Relaxed structures from a DFT study of Ag on Mo's site in MoS2 (P63/mmc)

They can include metastable forms and reference structures, such as a clean host or a free molecule. Learned potentials proposed many of the starting structures, and made any amorphous part.

A periodic cell (MoS2), relaxed in r2SCAN+rVV10:
{"group": "P2_1/m", "cell": {"a": 3.173, "b": 12.436, "c": 3.173, "beta": 120.0}, "sites": [["Mo", "2e", 0.3346, 0.25, 0.6661], ["S", "4f", 0.3335, 0.6251, 0.6665]]}

A periodic cell (1 Ag, 17 Mo and 36 S atoms, charge -3), relaxed in r2SCAN+rVV10:
54
Lattice="9.5196 0 0 4.7598 8.2442 0 0 0 12.4361" pbc="T T T"
S 1.766 0.814 1.473
S 7.739 0.828 1.463
S 4.749 0.9 1.537
S 9.499 3.767 1.523
S 7.965 6.405 1.526
S 11.096 6.386 1.55
S 3.175 3.657 1.565
S 6.352 3.657 1.567
S 4.763 6.45 1.575
Ag 9.495 1.579 3.117
Mo 3.227 1.809 3.107
Mo 6.269 1.811 3.109
Mo 4.76 4.593 3.105
Mo 7.931 4.643 3.105
Mo 11.104 4.591 3.106
Mo 6.439 7.296 3.106
Mo 9.514 7.309 3.107
Mo 12.63 7.307 3.108
S 3.173 3.662 4.647
S 6.352 3.659 4.643
S 4.765 6.448 4.639
S 1.764 0.811 4.732
S 4.753 0.896 4.679
S 9.499 3.769 4.694
S 7.964 6.402 4.686
S 11.094 6.38 4.664
S 7.732 0.82 4.765
S 3.172 1.821 7.769
S 6.347 1.817 7.768
S 9.52 1.822 7.774
S 4.759 4.573 7.774
S 7.935 4.571 7.769
S 11.103 4.569 7.764
S 6.347 7.321 7.767
S 9.518 7.322 7.769
S 12.684 7.322 7.761
Mo 1.593 0.904 9.329
Mo 4.762 0.913 9.331
Mo 7.933 0.904 9.328
Mo 3.17 3.655 9.329
Mo 6.353 3.655 9.329
Mo 9.524 3.664 9.329
Mo 4.76 6.413 9.328
Mo 7.932 6.405 9.328
Mo 11.112 6.401 9.328
S 3.17 1.818 10.894
S 6.347 1.815 10.894
S 9.519 1.823 10.883
S 4.76 4.571 10.884
S 7.933 4.569 10.888
S 11.104 4.569 10.891
S 6.348 7.32 10.891
S 9.521 7.315 10.888
S 12.687 7.321 10.892

A periodic cell (1 Ag, 17 Mo and 36 S atoms, charge -3, atomic moments summing to 1.7 μB), relaxed in r2SCAN+rVV10:
54
Lattice="9.5196 0 0 4.7598 8.2442 0 0 0 12.4361" pbc="T T T"
S 9.496 3.915 1.425
S 1.683 0.808 1.502
S 4.756 0.912 1.534
S 7.865 0.85 1.501
S 7.934 6.44 1.526
S 11.102 6.433 1.531
S 3.132 3.633 1.577
S 6.363 3.647 1.561
S 4.759 6.383 1.559
Mo 3.189 1.767 3.111
Mo 6.315 1.792 3.088
Mo 4.747 4.549 3.102
Mo 11.068 4.644 3.106
Mo 7.935 4.662 3.092
Mo 6.374 7.254 3.11
Mo 9.514 7.337 3.099
Mo 12.668 7.27 3.096
Ag 9.643 2.048 3.152
S 3.135 3.639 4.636
S 6.372 3.643 4.625
S 4.751 6.382 4.649
S 4.776 0.91 4.667
S 7.893 0.86 4.66
S 7.942 6.427 4.676
S 11.108 6.441 4.667
S 1.724 0.784 4.751
S 9.501 3.928 4.782
S 3.172 1.825 7.765
S 6.346 1.823 7.765
S 9.518 1.829 7.767
S 4.757 4.577 7.768
S 7.929 4.577 7.768
S 11.102 4.578 7.765
S 6.342 7.325 7.766
S 9.515 7.327 7.767
S 12.69 7.331 7.761
Mo 1.59 0.913 9.324
Mo 4.763 0.916 9.328
Mo 7.935 0.915 9.326
Mo 3.172 3.661 9.326
Mo 6.348 3.658 9.326
Mo 9.52 3.668 9.327
Mo 4.758 6.414 9.326
Mo 7.93 6.411 9.326
Mo 11.11 6.413 9.324
S 3.169 1.824 10.889
S 6.35 1.821 10.894
S 9.518 1.829 10.884
S 4.758 4.574 10.884
S 7.929 4.576 10.885
S 11.104 4.578 10.885
S 6.343 7.327 10.887
S 9.519 7.321 10.886
S 12.689 7.329 10.888

A periodic cell (1 Ag, 17 Mo and 36 S atoms, charge -1), relaxed in r2SCAN+rVV10:
54
Lattice="9.5196 0 0 4.7598 8.2442 0 0 0 12.4361" pbc="T T T"
S 1.65 0.818 1.516
S 7.856 0.822 1.464
S 4.749 0.915 1.533
S 9.498 3.921 1.462
S 4.759 6.334 1.506
S 7.935 6.43 1.511
S 11.092 6.406 1.534
S 3.117 3.624 1.573
S 6.392 3.637 1.551
Mo 12.7 7.264 3.042
Mo 3.159 1.756 3.099
Mo 6.351 1.771 3.061
Mo 4.754 4.526 3.085
Mo 11.058 4.631 3.13
Mo 7.96 4.662 3.101
Mo 6.34 7.237 3.066
Mo 9.51 7.346 3.086
Ag 9.589 2.137 3.307
S 4.783 0.92 4.638
S 7.93 0.86 4.611
S 3.149 3.626 4.638
S 6.384 3.625 4.617
S 4.747 6.358 4.622
S 11.138 6.481 4.636
S 1.687 0.791 4.7
S 7.919 6.451 4.662
S 9.511 4.057 4.851
S 3.172 1.824 7.776
S 6.346 1.823 7.777
S 9.518 1.827 7.777
S 4.758 4.573 7.779
S 7.926 4.577 7.779
S 11.107 4.577 7.776
S 6.343 7.323 7.779
S 9.517 7.324 7.779
S 12.693 7.324 7.778
Mo 1.59 0.914 9.332
Mo 4.762 0.915 9.333
Mo 7.936 0.913 9.334
Mo 3.175 3.659 9.332
Mo 6.348 3.659 9.333
Mo 9.522 3.666 9.329
Mo 4.762 6.41 9.333
Mo 7.933 6.411 9.334
Mo 11.111 6.412 9.332
S 3.17 1.823 10.89
S 6.347 1.821 10.892
S 9.518 1.83 10.886
S 4.757 4.57 10.887
S 7.931 4.574 10.885
S 11.105 4.575 10.885
S 6.344 7.324 10.889
S 9.52 7.322 10.888
S 12.692 7.323 10.89

A periodic cell (1 Ag, 17 Mo and 36 S atoms, charge -1, atomic moments summing to 1.6 μB), relaxed in r2SCAN+rVV10:
54
Lattice="9.5196 0 0 4.7598 8.2442 0 0 0 12.4361" pbc="T T T"
S 1.68 0.831 1.519
S 7.861 0.816 1.516
S 4.764 0.914 1.548
S 9.527 3.898 1.483
S 7.95 6.441 1.525
S 11.099 6.434 1.526
S 3.153 3.645 1.568
S 6.383 3.644 1.571
S 4.771 6.376 1.553
Mo 3.181 1.783 3.101
Mo 6.329 1.79 3.109
Ag 9.305 2.024 3.117
Mo 4.769 4.55 3.106
Mo 11.104 4.65 3.107
Mo 7.95 4.674 3.111
Mo 12.681 7.244 3.103
Mo 6.375 7.266 3.101
Mo 9.522 7.338 3.105
S 3.154 3.642 4.641
S 6.379 3.645 4.646
S 1.671 0.835 4.678
S 7.857 0.814 4.7
S 4.758 0.913 4.664
S 9.525 3.915 4.746
S 4.772 6.379 4.653
S 7.947 6.448 4.685
S 11.103 6.437 4.685
S 3.176 1.827 7.767
S 6.351 1.826 7.768
S 9.524 1.829 7.768
S 4.763 4.574 7.769
S 7.935 4.578 7.768
S 11.111 4.578 7.768
S 6.349 7.325 7.768
S 9.522 7.327 7.769
S 12.697 7.326 7.768
Mo 1.596 0.915 9.323
Mo 4.767 0.918 9.323
Mo 7.942 0.917 9.323
Mo 3.18 3.662 9.323
Mo 6.355 3.663 9.323
Mo 9.528 3.667 9.322
Mo 4.768 6.411 9.323
Mo 7.939 6.413 9.323
Mo 11.114 6.413 9.323
S 3.176 1.826 10.88
S 6.351 1.826 10.879
S 9.525 1.83 10.878
S 4.764 4.573 10.878
S 7.935 4.577 10.876
S 11.111 4.577 10.876
S 6.349 7.325 10.879
S 9.524 7.325 10.878
S 12.697 7.324 10.877

A periodic cell (1 Ag, 17 Mo and 36 S atoms, charge +1), relaxed in r2SCAN+rVV10:
54
Lattice="9.5196 0 0 4.7598 8.2442 0 0 0 12.4361" pbc="T T T"
S 1.833 0.759 1.459
S 4.799 0.904 1.538
S 7.878 0.937 1.548
S 9.466 3.784 1.546
S 7.974 6.411 1.508
S 11.095 6.412 1.55
S 3.121 3.652 1.575
S 6.294 3.699 1.556
S 4.754 6.435 1.557
Ag 9.637 1.485 3.089
Mo 3.214 1.798 3.108
Mo 6.283 1.894 3.124
Mo 4.714 4.6 3.113
Mo 7.854 4.637 3.111
Mo 11.025 4.613 3.128
Mo 6.444 7.261 3.097
Mo 9.529 7.319 3.111
Mo 12.651 7.333 3.094
S 7.899 0.986 4.634
S 4.75 6.451 4.645
S 1.783 0.79 4.715
S 4.774 0.898 4.682
S 3.124 3.65 4.654
S 6.293 3.711 4.681
S 9.476 3.803 4.699
S 7.965 6.41 4.714
S 11.113 6.441 4.673
S 3.172 1.837 7.772
S 6.345 1.837 7.769
S 9.519 1.838 7.77
S 4.752 4.588 7.769
S 7.93 4.586 7.769
S 11.102 4.587 7.767
S 6.343 7.332 7.772
S 9.52 7.335 7.77
S 12.689 7.336 7.768
Mo 1.589 0.926 9.323
Mo 4.764 0.926 9.322
Mo 7.936 0.927 9.322
Mo 3.173 3.676 9.321
Mo 6.347 3.676 9.32
Mo 9.522 3.675 9.32
Mo 4.759 6.425 9.322
Mo 7.936 6.421 9.321
Mo 11.109 6.422 9.321
S 3.172 1.838 10.874
S 6.346 1.839 10.872
S 9.518 1.839 10.874
S 4.753 4.587 10.873
S 7.929 4.586 10.872
S 11.102 4.587 10.874
S 6.343 7.331 10.872
S 9.52 7.332 10.873
S 12.686 7.337 10.876

A periodic cell (1 Ag, 17 Mo and 36 S atoms, charge +1, atomic moments summing to 1.6 μB), relaxed in r2SCAN+rVV10:
54
Lattice="9.5196 0 0 4.7598 8.2442 0 0 0 12.4361" pbc="T T T"
S 1.825 0.768 1.416
S 4.791 0.908 1.546
S 7.818 0.879 1.499
S 9.488 3.774 1.543
S 4.759 6.429 1.549
S 7.962 6.394 1.525
S 11.096 6.405 1.547
S 3.14 3.664 1.562
S 6.328 3.684 1.565
Ag 9.591 1.607 2.983
Mo 3.188 1.798 3.086
Mo 6.304 1.855 3.119
Mo 4.733 4.591 3.105
Mo 7.899 4.629 3.138
Mo 11.05 4.603 3.122
Mo 6.416 7.299 3.089
Mo 9.524 7.321 3.107
Mo 12.652 7.335 3.088
S 3.143 3.653 4.647
S 4.756 6.444 4.638
S 1.739 0.809 4.699
S 4.758 0.911 4.659
S 7.839 0.899 4.694
S 6.313 3.685 4.676
S 9.489 3.825 4.726
S 7.946 6.431 4.692
S 11.113 6.436 4.663
S 3.173 1.832 7.758
S 6.344 1.833 7.756
S 9.521 1.834 7.757
S 4.756 4.584 7.757
S 7.932 4.583 7.755
S 11.102 4.583 7.753
S 6.345 7.33 7.757
S 9.517 7.332 7.757
S 12.692 7.333 7.755
Mo 1.591 0.922 9.31
Mo 4.764 0.923 9.309
Mo 7.937 0.925 9.307
Mo 3.175 3.672 9.306
Mo 6.35 3.672 9.305
Mo 9.522 3.673 9.306
Mo 4.762 6.421 9.309
Mo 7.936 6.418 9.307
Mo 11.109 6.42 9.305
S 3.172 1.835 10.861
S 6.346 1.836 10.859
S 9.518 1.837 10.86
S 4.757 4.583 10.858
S 7.931 4.583 10.858
S 11.103 4.585 10.858
S 6.346 7.329 10.859
S 9.518 7.328 10.858
S 12.687 7.333 10.859

A periodic cell (1 Ag, 17 Mo and 36 S atoms, charge -2, atomic moments summing to 0.8 μB), relaxed in r2SCAN+rVV10:
54
Lattice="9.5196 0 0 4.7598 8.2442 0 0 0 12.4361" pbc="T T T"
S 9.489 3.912 1.45
S 1.701 0.789 1.493
S 7.857 0.848 1.495
S 4.756 0.919 1.549
S 4.755 6.381 1.548
S 7.94 6.433 1.517
S 11.103 6.426 1.539
S 3.127 3.634 1.573
S 6.362 3.649 1.557
Mo 3.166 1.766 3.107
Mo 6.336 1.8 3.086
Mo 4.745 4.549 3.098
Mo 11.056 4.632 3.109
Mo 7.93 4.668 3.098
Mo 6.381 7.251 3.098
Mo 9.513 7.333 3.097
Mo 12.676 7.286 3.085
Ag 9.671 2.041 3.175
S 4.778 0.918 4.647
S 3.135 3.639 4.638
S 6.363 3.643 4.631
S 4.749 6.386 4.639
S 1.734 0.768 4.74
S 7.883 0.858 4.666
S 7.941 6.433 4.679
S 11.116 6.445 4.654
S 9.492 3.947 4.78
S 3.17 1.826 7.769
S 6.345 1.825 7.769
S 9.517 1.828 7.771
S 4.756 4.575 7.773
S 7.928 4.578 7.77
S 11.102 4.578 7.768
S 6.343 7.325 7.771
S 9.515 7.326 7.771
S 12.689 7.328 7.767
Mo 1.59 0.914 9.327
Mo 4.761 0.917 9.328
Mo 7.932 0.915 9.328
Mo 3.171 3.661 9.327
Mo 6.348 3.66 9.327
Mo 9.52 3.669 9.326
Mo 4.76 6.413 9.328
Mo 7.931 6.411 9.328
Mo 11.11 6.412 9.326
S 3.169 1.824 10.887
S 6.346 1.823 10.889
S 9.517 1.83 10.882
S 4.755 4.573 10.882
S 7.93 4.576 10.883
S 11.103 4.577 10.884
S 6.343 7.326 10.886
S 9.518 7.322 10.884
S 12.689 7.327 10.887

A periodic cell (1 Ag, 17 Mo and 36 S atoms, charge -2, atomic moments summing to 2.4 μB), relaxed in r2SCAN+rVV10:
54
Lattice="9.5196 0 0 4.7598 8.2442 0 0 0 12.4361" pbc="T T T"
S 1.772 0.823 1.481
S 4.775 0.875 1.503
S 7.796 0.873 1.512
S 9.518 3.769 1.526
S 7.949 6.4 1.54
S 11.09 6.421 1.527
S 3.137 3.642 1.577
S 6.337 3.669 1.564
S 4.758 6.421 1.573
Ag 9.528 1.532 3.112
Mo 3.262 1.774 3.108
Mo 6.247 1.824 3.11
Mo 4.741 4.575 3.108
Mo 7.907 4.61 3.109
Mo 11.075 4.641 3.107
Mo 6.408 7.282 3.108
Mo 9.525 7.319 3.108
Mo 12.632 7.291 3.108
S 3.137 3.642 4.637
S 4.757 6.421 4.644
S 1.77 0.824 4.733
S 4.771 0.873 4.714
S 7.795 0.872 4.705
S 6.336 3.671 4.652
S 9.519 3.768 4.691
S 7.95 6.398 4.677
S 11.092 6.42 4.688
S 3.173 1.822 7.772
S 6.344 1.822 7.772
S 9.519 1.824 7.771
S 4.757 4.573 7.77
S 7.932 4.57 7.769
S 11.102 4.57 7.768
S 6.343 7.318 7.772
S 9.517 7.32 7.771
S 12.69 7.322 7.769
Mo 1.59 0.909 9.327
Mo 4.762 0.91 9.33
Mo 7.936 0.911 9.328
Mo 3.175 3.658 9.327
Mo 6.348 3.659 9.328
Mo 9.522 3.661 9.328
Mo 4.76 6.407 9.328
Mo 7.934 6.404 9.328
Mo 11.109 6.405 9.327
S 3.171 1.821 10.886
S 6.347 1.822 10.886
S 9.519 1.823 10.884
S 4.758 4.571 10.885
S 7.932 4.569 10.885
S 11.104 4.57 10.886
S 6.344 7.318 10.885
S 9.519 7.316 10.885
S 12.689 7.32 10.885

A periodic cell (1 Ag, 17 Mo and 36 S atoms, atomic moments summing to 0.7 μB), relaxed in r2SCAN+rVV10:
54
Lattice="9.5196 0 0 4.7598 8.2442 0 0 0 12.4361" pbc="T T T"
S 1.846 0.752 1.427
S 4.787 0.909 1.546
S 7.851 0.931 1.532
S 9.482 3.777 1.543
S 7.967 6.395 1.522
S 11.104 6.423 1.549
S 3.114 3.654 1.574
S 6.293 3.703 1.552
S 4.752 6.449 1.562
Ag 9.694 1.57 3.078
Mo 3.194 1.784 3.105
Mo 6.289 1.886 3.107
Mo 4.712 4.601 3.107
Mo 7.856 4.625 3.119
Mo 11.027 4.617 3.119
Mo 6.436 7.288 3.096
Mo 9.53 7.318 3.108
Mo 12.647 7.351 3.1
S 3.12 3.65 4.647
S 4.753 6.457 4.64
S 4.784 0.91 4.664
S 7.87 0.946 4.656
S 6.287 3.7 4.672
S 9.481 3.806 4.705
S 7.957 6.411 4.696
S 11.111 6.437 4.667
S 1.824 0.764 4.761
S 3.172 1.836 7.772
S 6.343 1.838 7.771
S 9.518 1.836 7.77
S 4.753 4.587 7.77
S 7.928 4.584 7.769
S 11.101 4.585 7.767
S 6.342 7.33 7.773
S 9.517 7.333 7.77
S 12.688 7.335 7.769
Mo 1.589 0.923 9.325
Mo 4.762 0.925 9.324
Mo 7.934 0.926 9.324
Mo 3.172 3.674 9.322
Mo 6.346 3.675 9.324
Mo 9.521 3.674 9.322
Mo 4.758 6.422 9.324
Mo 7.934 6.419 9.323
Mo 11.107 6.42 9.323
S 3.172 1.837 10.877
S 6.344 1.837 10.877
S 9.517 1.837 10.877
S 4.752 4.585 10.876
S 7.93 4.583 10.875
S 11.101 4.585 10.877
S 6.343 7.329 10.876
S 9.518 7.331 10.876
S 12.686 7.335 10.878

A periodic cell (1 Ag, 17 Mo and 36 S atoms, atomic moments summing to 2.4 μB), relaxed in r2SCAN+rVV10:
54
Lattice="9.5196 0 0 4.7598 8.2442 0 0 0 12.4361" pbc="T T T"
S 1.747 0.826 1.488
S 7.784 0.848 1.478
S 4.762 0.91 1.545
S 9.507 3.825 1.517
S 7.955 6.424 1.53
S 11.099 6.418 1.548
S 3.164 3.668 1.566
S 6.364 3.671 1.565
S 4.763 6.423 1.559
Ag 9.501 1.638 3.076
Mo 3.202 1.814 3.107
Mo 6.309 1.825 3.106
Mo 4.76 4.585 3.108
Mo 7.941 4.646 3.117
Mo 11.086 4.616 3.113
Mo 6.404 7.302 3.101
Mo 9.518 7.331 3.108
Mo 12.657 7.314 3.102
S 4.764 6.428 4.649
S 1.732 0.835 4.709
S 4.764 0.91 4.669
S 7.802 0.858 4.717
S 3.167 3.666 4.653
S 6.36 3.668 4.655
S 9.506 3.841 4.718
S 7.949 6.434 4.688
S 11.105 6.425 4.667
S 3.174 1.835 7.771
S 6.346 1.835 7.77
S 9.52 1.836 7.77
S 4.759 4.584 7.77
S 7.932 4.584 7.769
S 11.105 4.584 7.768
S 6.346 7.332 7.771
S 9.52 7.332 7.77
S 12.693 7.332 7.769
Mo 1.592 0.923 9.325
Mo 4.764 0.923 9.324
Mo 7.938 0.924 9.324
Mo 3.177 3.672 9.323
Mo 6.351 3.672 9.323
Mo 9.524 3.673 9.322
Mo 4.764 6.42 9.324
Mo 7.937 6.419 9.323
Mo 11.111 6.419 9.322
S 3.174 1.836 10.877
S 6.346 1.835 10.877
S 9.519 1.837 10.877
S 4.759 4.583 10.876
S 7.933 4.583 10.876
S 11.105 4.584 10.876
S 6.347 7.33 10.876
S 9.52 7.33 10.876
S 12.691 7.331 10.876

A periodic cell (1 Ag, 17 Mo and 36 S atoms, atomic moments summing to 4 μB), relaxed in r2SCAN+rVV10:
54
Lattice="9.5196 0 0 4.7598 8.2442 0 0 0 12.4361" pbc="T T T"
S 1.695 0.843 1.512
S 4.764 0.904 1.534
S 7.842 0.865 1.516
S 9.51 3.802 1.504
S 7.951 6.427 1.525
S 11.097 6.428 1.532
S 3.168 3.663 1.561
S 6.35 3.669 1.56
S 4.764 6.418 1.562
Mo 3.215 1.813 3.108
Mo 6.299 1.822 3.106
Ag 9.541 1.85 3.104
Mo 4.755 4.578 3.106
Mo 7.918 4.641 3.104
Mo 11.109 4.628 3.104
Mo 6.39 7.284 3.107
Mo 9.519 7.329 3.106
Mo 12.658 7.292 3.106
S 6.353 3.668 4.65
S 1.696 0.842 4.705
S 4.766 0.902 4.679
S 7.843 0.864 4.696
S 3.166 3.664 4.65
S 9.51 3.798 4.7
S 4.763 6.416 4.651
S 7.952 6.424 4.686
S 11.098 6.424 4.678
S 3.172 1.831 7.77
S 6.345 1.831 7.77
S 9.519 1.832 7.771
S 4.759 4.579 7.77
S 7.931 4.579 7.771
S 11.105 4.579 7.77
S 6.345 7.328 7.77
S 9.519 7.328 7.771
S 12.692 7.329 7.769
Mo 1.59 0.92 9.324
Mo 4.764 0.92 9.324
Mo 7.937 0.92 9.323
Mo 3.177 3.668 9.323
Mo 6.35 3.667 9.324
Mo 9.523 3.668 9.323
Mo 4.763 6.416 9.323
Mo 7.936 6.416 9.323
Mo 11.11 6.416 9.323
S 3.172 1.831 10.878
S 6.346 1.831 10.878
S 9.519 1.831 10.876
S 4.759 4.579 10.877
S 7.932 4.579 10.876
S 11.105 4.58 10.877
S 6.345 7.327 10.876
S 9.519 7.327 10.876
S 12.691 7.328 10.876

A periodic cell (1 Ag, 17 Mo and 36 S atoms, charge -4, atomic moments summing to 0.8 μB), relaxed in r2SCAN+rVV10:
54
Lattice="9.5196 0 0 4.7598 8.2442 0 0 0 12.4361" pbc="T T T"
S 1.757 0.824 1.476
S 7.758 0.838 1.468
S 4.755 0.894 1.521
S 9.505 3.773 1.514
S 7.957 6.407 1.531
S 11.096 6.402 1.539
S 3.165 3.651 1.568
S 6.348 3.656 1.564
S 4.762 6.439 1.578
Ag 9.496 1.594 3.116
Mo 3.243 1.796 3.108
Mo 6.26 1.808 3.105
Mo 4.756 4.584 3.106
Mo 7.927 4.639 3.101
Mo 11.101 4.615 3.104
Mo 6.428 7.292 3.11
Mo 9.516 7.313 3.107
Mo 12.629 7.294 3.112
S 3.162 3.656 4.644
S 6.353 3.658 4.639
S 4.763 6.433 4.644
S 1.762 0.817 4.74
S 4.764 0.891 4.694
S 9.505 3.767 4.693
S 7.959 6.401 4.682
S 11.093 6.391 4.677
S 7.749 0.827 4.764
S 3.173 1.82 7.765
S 6.347 1.813 7.764
S 9.522 1.824 7.772
S 4.762 4.574 7.769
S 7.931 4.57 7.766
S 11.105 4.569 7.763
S 6.344 7.317 7.764
S 9.52 7.323 7.766
S 12.683 7.325 7.754
Mo 1.595 0.899 9.327
Mo 4.761 0.912 9.332
Mo 7.935 0.903 9.328
Mo 3.174 3.657 9.328
Mo 6.351 3.651 9.328
Mo 9.522 3.668 9.329
Mo 4.756 6.413 9.328
Mo 7.931 6.405 9.329
Mo 11.112 6.4 9.327
S 3.169 1.819 10.896
S 6.35 1.813 10.9
S 9.522 1.823 10.884
S 4.763 4.572 10.889
S 7.929 4.568 10.889
S 11.106 4.57 10.891
S 6.345 7.318 10.895
S 9.523 7.316 10.892
S 12.685 7.323 10.895

A periodic cell (1 Ag, 17 Mo and 36 S atoms, charge -5), relaxed in r2SCAN+rVV10:
54
Lattice="9.5196 0 0 4.7598 8.2442 0 0 0 12.4361" pbc="T T T"
S 1.706 0.811 1.502
S 7.804 0.841 1.505
S 4.749 0.896 1.536
S 9.491 3.871 1.46
S 7.927 6.426 1.548
S 11.09 6.438 1.539
S 3.133 3.636 1.587
S 6.336 3.647 1.579
S 4.745 6.412 1.599
Mo 3.215 1.773 3.124
Mo 6.266 1.798 3.118
Ag 9.513 1.868 3.116
Mo 4.737 4.561 3.123
Mo 11.074 4.649 3.11
Mo 7.915 4.65 3.11
Mo 6.389 7.274 3.134
Mo 9.504 7.322 3.122
Mo 12.627 7.265 3.137
S 3.123 3.641 4.65
S 6.349 3.65 4.648
S 4.757 0.893 4.708
S 9.492 3.832 4.737
S 4.745 6.398 4.672
S 7.935 6.411 4.696
S 11.076 6.407 4.706
S 1.716 0.805 4.753
S 7.801 0.823 4.755
S 12.685 7.34 7.744
S 3.174 1.829 7.758
S 6.349 1.818 7.757
S 9.528 1.837 7.77
S 4.769 4.586 7.757
S 7.923 4.579 7.757
S 11.107 4.579 7.763
S 6.34 7.318 7.755
S 9.521 7.334 7.758
Mo 1.603 0.897 9.322
Mo 4.76 0.921 9.328
Mo 7.936 0.915 9.325
Mo 3.186 3.668 9.324
Mo 6.348 3.653 9.325
Mo 9.516 3.689 9.328
Mo 4.751 6.423 9.324
Mo 7.927 6.411 9.325
Mo 11.113 6.415 9.322
S 3.17 1.829 10.892
S 6.353 1.819 10.904
S 9.529 1.836 10.879
S 4.769 4.586 10.89
S 7.92 4.579 10.89
S 11.111 4.582 10.886
S 6.342 7.32 10.894
S 9.524 7.328 10.892
S 12.684 7.338 10.894

A periodic cell (1 Ag, 17 Mo and 36 S atoms, charge +1, atomic moments summing to 1.6 μB), relaxed in r2SCAN+rVV10:
54
Lattice="9.5196 0 0 4.7598 8.2442 0 0 0 12.4361" pbc="T T T"
S 1.831 0.81 1.46
S 4.855 0.892 1.545
S 7.917 0.882 1.529
S 3.202 3.649 1.546
S 9.541 3.781 1.504
S 7.996 6.406 1.523
S 11.155 6.404 1.547
S 6.383 3.655 1.561
S 4.812 6.426 1.565
Ag 9.597 1.538 3.11
Mo 3.252 1.785 3.076
Mo 6.36 1.828 3.131
Mo 4.788 4.577 3.103
Mo 7.97 4.612 3.107
Mo 11.103 4.59 3.094
Mo 6.472 7.291 3.12
Mo 9.577 7.309 3.105
Mo 12.699 7.325 3.099
S 3.189 3.636 4.634
S 1.777 0.798 4.715
S 4.796 0.894 4.666
S 6.381 3.671 4.664
S 9.551 3.765 4.693
S 4.803 6.417 4.653
S 8.01 6.391 4.686
S 11.155 6.402 4.659
S 7.833 0.858 4.764
S 3.174 1.825 7.774
S 6.342 1.825 7.772
S 9.52 1.824 7.769
S 4.755 4.574 7.771
S 7.931 4.573 7.771
S 11.104 4.574 7.77
S 6.344 7.318 7.772
S 9.518 7.322 7.772
S 12.691 7.32 7.773
Mo 1.588 0.912 9.325
Mo 4.762 0.912 9.326
Mo 7.935 0.913 9.324
Mo 3.174 3.662 9.326
Mo 6.347 3.662 9.323
Mo 9.521 3.661 9.323
Mo 4.76 6.409 9.327
Mo 7.934 6.407 9.324
Mo 11.107 6.408 9.325
S 3.172 1.825 10.878
S 6.346 1.827 10.877
S 9.518 1.826 10.878
S 4.757 4.574 10.879
S 7.93 4.573 10.875
S 11.103 4.574 10.878
S 6.344 7.319 10.876
S 9.518 7.319 10.878
S 12.687 7.324 10.88

A periodic cell (1 Ag, 17 Mo and 36 S atoms, charge -1, atomic moments summing to 1.6 μB), relaxed in r2SCAN+rVV10:
54
Lattice="9.5196 0 0 4.7598 8.2442 0 0 0 12.4361" pbc="T T T"
S 1.691 0.769 1.463
S 7.824 0.827 1.517
S 4.728 0.877 1.532
S 9.457 3.838 1.476
S 4.708 6.36 1.543
S 7.9 6.393 1.513
S 11.049 6.397 1.523
S 3.083 3.61 1.561
S 6.306 3.62 1.558
Mo 3.137 1.738 3.086
Mo 6.269 1.782 3.103
Ag 9.454 1.853 3.102
Mo 4.698 4.529 3.094
Mo 7.873 4.629 3.101
Mo 11.017 4.608 3.1
Mo 6.341 7.231 3.087
Mo 12.622 7.248 3.087
Mo 9.473 7.301 3.094
S 3.085 3.604 4.627
S 6.3 3.624 4.642
S 4.709 6.367 4.635
S 1.671 0.775 4.695
S 7.809 0.829 4.685
S 4.713 0.876 4.657
S 9.459 3.856 4.734
S 7.895 6.399 4.674
S 11.058 6.408 4.666
S 3.173 1.831 7.761
S 6.346 1.831 7.761
S 9.522 1.833 7.759
S 4.758 4.579 7.759
S 7.93 4.581 7.761
S 11.107 4.581 7.759
S 6.345 7.327 7.762
S 9.519 7.33 7.761
S 12.694 7.329 7.761
Mo 1.591 0.918 9.317
Mo 4.763 0.92 9.316
Mo 7.938 0.92 9.315
Mo 3.176 3.666 9.316
Mo 6.348 3.667 9.315
Mo 9.522 3.669 9.314
Mo 4.763 6.413 9.316
Mo 7.935 6.415 9.316
Mo 11.11 6.415 9.315
S 3.174 1.831 10.873
S 6.347 1.831 10.871
S 9.521 1.834 10.872
S 4.759 4.578 10.872
S 7.931 4.58 10.869
S 11.107 4.58 10.87
S 6.345 7.326 10.871
S 9.521 7.327 10.872
S 12.693 7.328 10.87

A periodic cell (1 Ag, 17 Mo and 36 S atoms, charge -1, atomic moments summing to 1.6 μB), relaxed in r2SCAN+rVV10:
54
Lattice="9.5196 0 0 4.7598 8.2442 0 0 0 12.4361" pbc="T T T"
S 1.698 0.847 1.412
S 9.426 3.96 1.418
S 4.735 0.982 1.522
S 3.093 3.727 1.525
S 6.283 3.713 1.548
S 4.675 6.489 1.544
S 7.889 6.493 1.479
S 11.051 6.52 1.517
S 7.838 0.965 1.573
Ag 9.762 2.076 2.954
Mo 3.133 1.848 3.052
Mo 6.252 1.881 3.117
Mo 4.683 4.642 3.08
Mo 7.832 4.743 3.075
Mo 11.006 4.706 3.054
Mo 6.34 7.315 3.068
Mo 9.449 7.394 3.078
Mo 12.592 7.375 3.111
S 1.608 0.886 4.64
S 4.673 0.975 4.643
S 3.071 3.713 4.597
S 6.281 3.734 4.633
S 9.417 3.871 4.643
S 4.693 6.48 4.628
S 11.022 6.474 4.647
S 7.746 0.91 4.715
S 7.882 6.496 4.668
S 3.17 1.836 7.723
S 6.344 1.835 7.721
S 9.518 1.836 7.722
S 4.755 4.583 7.722
S 7.929 4.583 7.723
S 11.103 4.584 7.721
S 6.342 7.333 7.724
S 9.518 7.334 7.722
S 12.689 7.333 7.72
Mo 1.588 0.923 9.28
Mo 4.761 0.924 9.278
Mo 7.933 0.923 9.277
Mo 3.173 3.67 9.278
Mo 6.345 3.669 9.277
Mo 9.52 3.672 9.278
Mo 4.758 6.418 9.277
Mo 7.933 6.419 9.276
Mo 11.108 6.419 9.277
S 3.172 1.836 10.834
S 6.346 1.834 10.835
S 9.516 1.836 10.836
S 4.756 4.583 10.834
S 7.926 4.584 10.829
S 11.105 4.585 10.832
S 6.342 7.329 10.83
S 9.519 7.332 10.832
S 12.689 7.333 10.834
